Relaxed structures: In3TeSeS

Hydrostatic pressure was applied to In3TeSeS. The atoms and the lattice relaxed at each pressure.

In3TeSeS (Cm), relaxed in r2SCAN+D3(BJ):
{"group": "Cm", "cell": {"a": 20.72, "b": 4.072, "c": 10.044, "beta": 117.82}, "sites": [["In", "2a", 0.0799, 0, 0.8341], ["In", "2a", 0.1697, 0.5, 0.3289], ["In", "2a", 0.2423, 0.5, 0.1551], ["In", "2a", 0.3343, 0, 0.6502], ["In", "2a", 0.4056, 0, 0.473], ["In", "2a", 0.4971, 0.5, 0.9862], ["S", "2a", 0.2186, 0, 0.9846], ["S", "2a", 0.3801, 0.5, 0.2994], ["Se", "2a", 0.248, 0.5, 0.6256], ["Se", "2a", 0.4081, 0, 0.9463], ["Te", "2a", 0.0606, 0.5, 0.6255], ["Te", "2a", 0.0711, 0, 0.3026]]}

In3TeSeS (Cm), at 1.5 GPa, relaxed in r2SCAN+D3(BJ):
{"group": "Cm", "cell": {"a": 20.189, "b": 4.026, "c": 9.687, "beta": 116.38}, "sites": [["In", "2a", 0.0053, 0, 0.009], ["In", "2a", 0.0942, 0.5, 0.5315], ["In", "2a", 0.1663, 0.5, 0.3454], ["In", "2a", 0.2558, 0, 0.8524], ["In", "2a", 0.3288, 0, 0.6692], ["In", "2a", 0.4205, 0.5, 0.1657], ["S", "2a", 0.1171, 0, 0.7098], ["S", "2a", 0.2802, 0.5, 0.0279], ["Se", "2a", 0.0953, 0.5, 0.0434], ["Se", "2a", 0.2538, 0, 0.3663], ["Te", "2a", 0.4284, 0.5, 0.6891], ["Te", "2a", 0.4387, 0, 0.3787]]}

In3TeSeS (Cm), at 1.5 GPa, relaxed in PBE+D3(BJ):
{"group": "Cm", "cell": {"a": 20.011, "b": 4.03, "c": 9.566, "beta": 115.49}, "sites": [["In", "2a", 0.0066, 0, 0.0063], ["In", "2a", 0.0936, 0.5, 0.533], ["In", "2a", 0.167, 0.5, 0.3432], ["In", "2a", 0.2545, 0, 0.8562], ["In", "2a", 0.3284, 0, 0.669], ["In", "2a", 0.4205, 0.5, 0.1661], ["S", "2a", 0.115, 0, 0.7142], ["S", "2a", 0.2791, 0.5, 0.0347], ["Se", "2a", 0.0976, 0.5, 0.0375], ["Se", "2a", 0.2558, 0, 0.3621], ["Te", "2a", 0.429, 0.5, 0.6841], ["Te", "2a", 0.4373, 0, 0.382]]}

In3TeSeS (Cm), at 3 GPa, relaxed in r2SCAN+D3(BJ):
{"group": "Cm", "cell": {"a": 19.886, "b": 3.988, "c": 9.483, "beta": 115.78}, "sites": [["In", "2a", 0.079, 0, 0.835], ["In", "2a", 0.1725, 0.5, 0.3311], ["In", "2a", 0.2454, 0.5, 0.1429], ["In", "2a", 0.3333, 0, 0.6571], ["In", "2a", 0.4057, 0, 0.4665], ["In", "2a", 0.4931, 0.5, 0.9934], ["S", "2a", 0.2203, 0, 0.9641], ["S", "2a", 0.3847, 0.5, 0.2854], ["Se", "2a", 0.245, 0.5, 0.6383], ["Se", "2a", 0.4026, 0, 0.963], ["Te", "2a", 0.0616, 0.5, 0.6194], ["Te", "2a", 0.0723, 0, 0.3153]]}

In3TeSeS (Cm), at 3 GPa, relaxed in PBE+D3(BJ):
{"group": "Cm", "cell": {"a": 19.743, "b": 3.987, "c": 9.385, "beta": 115.12}, "sites": [["In", "2a", 0.0789, 0, 0.8351], ["In", "2a", 0.173, 0.5, 0.3309], ["In", "2a", 0.2467, 0.5, 0.1397], ["In", "2a", 0.3326, 0, 0.6589], ["In", "2a", 0.4063, 0, 0.4656], ["In", "2a", 0.4918, 0.5, 0.9954], ["S", "2a", 0.2212, 0, 0.9579], ["S", "2a", 0.3868, 0.5, 0.2817], ["Se", "2a", 0.2431, 0.5, 0.642], ["Se", "2a", 0.4003, 0, 0.9683], ["Te", "2a", 0.063, 0.5, 0.6167], ["Te", "2a", 0.0718, 0, 0.3195]]}

In3TeSeS (Cm), at 4.5 GPa, relaxed in r2SCAN+D3(BJ):
{"group": "Cm", "cell": {"a": 19.663, "b": 3.954, "c": 9.34, "beta": 115.48}, "sites": [["In", "2a", 0.0082, 0, 0.0049], ["In", "2a", 0.0943, 0.5, 0.5349], ["In", "2a", 0.1668, 0.5, 0.3415], ["In", "2a", 0.2539, 0, 0.8602], ["In", "2a", 0.3264, 0, 0.6689], ["In", "2a", 0.4215, 0.5, 0.1641], ["S", "2a", 0.114, 0, 0.7181], ["S", "2a", 0.2795, 0.5, 0.0415], ["Se", "2a", 0.099, 0.5, 0.0326], ["Se", "2a", 0.2557, 0, 0.3586], ["Te", "2a", 0.4271, 0.5, 0.6816], ["Te", "2a", 0.4381, 0, 0.3816]]}

In3TeSeS (Cm), at 4.5 GPa, relaxed in PBE+D3(BJ):
{"group": "Cm", "cell": {"a": 19.543, "b": 3.949, "c": 9.259, "beta": 115.02}, "sites": [["In", "2a", 0.0096, 0, 0.0033], ["In", "2a", 0.0937, 0.5, 0.5354], ["In", "2a", 0.1673, 0.5, 0.3401], ["In", "2a", 0.2525, 0, 0.8631], ["In", "2a", 0.326, 0, 0.6695], ["In", "2a", 0.4218, 0.5, 0.1636], ["S", "2a", 0.1118, 0, 0.7213], ["S", "2a", 0.2788, 0.5, 0.0475], ["Se", "2a", 0.1014, 0.5, 0.0277], ["Se", "2a", 0.2575, 0, 0.3554], ["Te", "2a", 0.4277, 0.5, 0.6778], ["Te", "2a", 0.4366, 0, 0.3838]]}
